Relaxed structures: LuGaO3

Films of LuGaO3 were cut with (001) or (100) faces. Each has the bulk's composition, and bare surfaces. Indices refer to the conventional cell of the ordered crystal (Pnma). The in-plane lattice was held at the bulk's, and all atoms relaxed.

LuGaO3 (Pnma), relaxed in r2SCAN+rVV10:
{"group": "Pnma", "cell": {"a": 5.488, "b": 7.465, "c": 5.161}, "sites": [["Ga", "4a", 0, 0, 0], ["Lu", "4c", 0.0716, 0.25, 0.4792], ["O", "4c", 0.0414, 0.75, 0.117], ["O", "8d", 0.1936, 0.5591, 0.6904]]}

The (001) surface of LuGaO3 (Pnma), 10.3 Å film, relaxed in HSE06:
40
Lattice="5.4982 0 0 0 7.5037 0 0 0 22.7174" pbc="T T F"
O 1.829 0.186 6.64
O 1.829 3.566 6.64
O 0.172 5.628 6.978
Lu 2.904 1.876 7.366
Lu 2.391 5.628 7.409
Ga 0.156 3.782 7.517
Ga 0.156 7.473 7.517
O 5.133 1.876 7.685
O 3.862 4.187 8.439
O 3.862 7.069 8.439
O 1.029 4.128 9.192
O 1.029 7.128 9.192
O 2.467 1.876 9.436
Lu 5.082 5.628 9.921
Ga 2.746 3.763 10.056
Ga 2.746 7.493 10.056
Lu 0.358 1.876 10.168
O 2.974 5.628 10.67
O 4.379 0.489 11.056
O 4.379 3.263 11.056
O 1.63 0.489 11.662
O 1.63 3.263 11.662
O 0.225 5.628 12.048
Lu 3.107 1.876 12.549
Ga 5.495 3.763 12.661
Ga 5.495 7.493 12.661
Lu 2.333 5.628 12.796
O 5.216 1.876 13.282
O 3.778 4.128 13.526
O 3.778 7.128 13.526
O 1.113 4.187 14.278
O 1.113 7.069 14.278
O 2.384 1.876 15.033
Ga 2.905 3.782 15.201
Ga 2.905 7.473 15.201
Lu 5.14 5.628 15.309
Lu 0.155 1.876 15.351
O 2.921 5.628 15.739
O 4.578 0.186 16.077
O 4.578 3.566 16.077

The (001) surface of LuGaO3 (Pnma), 10.3 Å film, relaxed in PBEsol:
40
Lattice="5.5007 0 0 0 7.4897 0 0 0 22.7174" pbc="T T F"
O 1.84 0.189 6.673
O 1.84 3.556 6.673
O 0.181 5.617 6.962
Lu 2.91 1.872 7.381
Ga 0.149 3.775 7.523
Lu 2.363 5.617 7.478
Ga 0.149 7.459 7.523
O 5.124 1.872 7.741
O 3.868 4.191 8.452
O 3.868 7.043 8.452
O 1.032 4.144 9.205
O 1.032 7.091 9.205
O 2.456 1.872 9.428
Lu 5.075 5.617 9.921
Ga 2.75 3.754 10.066
Ga 2.75 7.48 10.066
Lu 0.361 1.872 10.161
O 2.985 5.617 10.692
O 4.387 0.501 11.053
O 4.387 3.244 11.053
O 1.637 0.501 11.664
O 1.637 3.244 11.664
O 0.235 5.617 12.025
Lu 3.111 1.872 12.556
Ga 5.5 3.754 12.651
Ga 5.5 7.48 12.651
Lu 2.324 5.617 12.796
O 5.206 1.872 13.29
O 3.783 4.144 13.512
O 3.783 7.091 13.512
O 1.117 4.191 14.265
O 1.117 7.043 14.265
O 2.374 1.872 14.977
Ga 2.899 3.775 15.194
Lu 5.113 5.617 15.24
Ga 2.899 7.459 15.194
Lu 0.16 1.872 15.337
O 2.931 5.617 15.755
O 4.59 0.189 16.044
O 4.59 3.556 16.044

The (001) surface of LuGaO3 (Pnma), 10.3 Å film, relaxed in r2SCAN:
40
Lattice="5.4984 0 0 0 7.4937 0 0 0 22.7174" pbc="T T F"
O 1.83 0.191 6.658
O 1.83 3.556 6.658
O 0.171 5.62 6.973
Lu 2.91 1.873 7.375
Lu 2.379 5.62 7.441
Ga 0.149 3.779 7.522
Ga 0.149 7.461 7.522
O 5.137 1.873 7.725
O 3.864 4.184 8.447
O 3.864 7.057 8.447
O 1.034 4.136 9.195
O 1.034 7.105 9.195
O 2.465 1.873 9.435
Lu 5.079 5.62 9.926
Ga 2.747 3.756 10.063
Ga 2.747 7.484 10.063
Lu 0.355 1.873 10.157
O 2.976 5.62 10.678
O 4.384 0.49 11.053
O 4.384 3.257 11.053
O 1.635 0.49 11.664
O 1.635 3.257 11.664
O 0.227 5.62 12.04
Lu 3.104 1.873 12.56
Ga 5.496 3.756 12.655
Ga 5.496 7.484 12.655
Lu 2.33 5.62 12.792
O 5.214 1.873 13.282
O 3.783 4.136 13.522
O 3.783 7.105 13.522
O 1.115 4.184 14.27
O 1.115 7.057 14.27
O 2.388 1.873 14.992
Ga 2.898 3.779 15.196
Ga 2.898 7.461 15.196
Lu 0.161 1.873 15.343
Lu 5.128 5.62 15.276
O 2.92 5.62 15.744
O 4.579 0.191 16.059
O 4.579 3.556 16.059

The (001) surface of LuGaO3 (Pnma), 10.3 Å film, relaxed in r2SCAN+rVV10:
40
Lattice="5.4878 0 0 0 7.4656 0 0 0 22.7174" pbc="T T F"
O 1.828 0.19 6.667
O 1.828 3.543 6.667
O 0.162 5.599 6.976
Lu 2.909 1.866 7.386
Ga 0.147 3.766 7.527
Lu 2.372 5.599 7.459
Ga 0.147 7.433 7.527
O 5.133 1.866 7.744
O 3.856 4.164 8.455
O 3.856 7.034 8.455
O 1.033 4.123 9.199
O 1.033 7.076 9.199
O 2.462 1.866 9.444
Lu 5.067 5.599 9.931
Ga 2.741 3.741 10.068
Ga 2.741 7.458 10.068
Lu 0.352 1.866 10.152
O 2.967 5.599 10.679
O 4.378 0.485 11.052
O 4.378 3.248 11.052
O 1.634 0.485 11.665
O 1.634 3.248 11.665
O 0.223 5.599 12.038
Lu 3.096 1.866 12.565
Ga 5.485 3.741 12.649
Ga 5.485 7.458 12.649
Lu 2.323 5.599 12.786
O 5.206 1.866 13.274
O 3.777 4.123 13.518
O 3.777 7.076 13.518
O 1.112 4.164 14.263
O 1.112 7.034 14.263
O 2.389 1.866 14.974
Ga 2.891 3.766 15.191
Ga 2.891 7.433 15.191
Lu 0.165 1.866 15.331
Lu 5.116 5.599 15.258
O 2.906 5.599 15.741
O 4.572 0.19 16.05
O 4.572 3.543 16.05

The (100) surface of LuGaO3 (Pnma), 11.0 Å film, relaxed in r2SCAN+rVV10:
40
Lattice="7.4656 0 0 0 5.1606 0 0 0 23.3749" pbc="T T F"
O 3.892 4.301 6.71
O 7.306 4.301 6.71
O 5.599 1.989 7.236
Lu 1.866 5.019 7.294
Ga 3.875 2.681 7.664
Ga 7.324 2.681 7.664
O 1.866 2.931 7.67
Lu 5.599 5.104 7.79
O 0.431 1.025 8.604
O 3.301 1.025 8.604
O 4.173 3.529 9.346
O 7.026 3.529 9.346
Lu 1.866 2.426 9.885
O 5.599 0.626 10.025
Ga 3.774 0.013 10.284
Ga 7.424 0.013 10.284
O 1.866 4.569 10.422
Lu 5.599 2.67 10.794
O 0.436 1.587 11.371
O 3.296 1.587 11.371
O 4.169 4.168 12.004
O 7.029 4.168 12.004
Lu 1.866 0.09 12.581
O 5.599 1.988 12.953
Ga 0.042 2.593 13.091
Ga 3.691 2.593 13.091
O 1.866 3.206 13.35
Lu 5.599 5.006 13.49
O 0.44 0.949 14.029
O 3.293 0.949 14.029
O 4.164 3.605 14.771
O 7.034 3.605 14.771
Lu 1.866 2.523 15.585
Ga 0.142 0.101 15.711
Ga 3.591 0.101 15.711
O 5.599 0.351 15.705
Lu 5.599 2.438 16.081
O 1.866 4.57 16.139
O 0.159 1.721 16.665
O 3.573 1.721 16.665
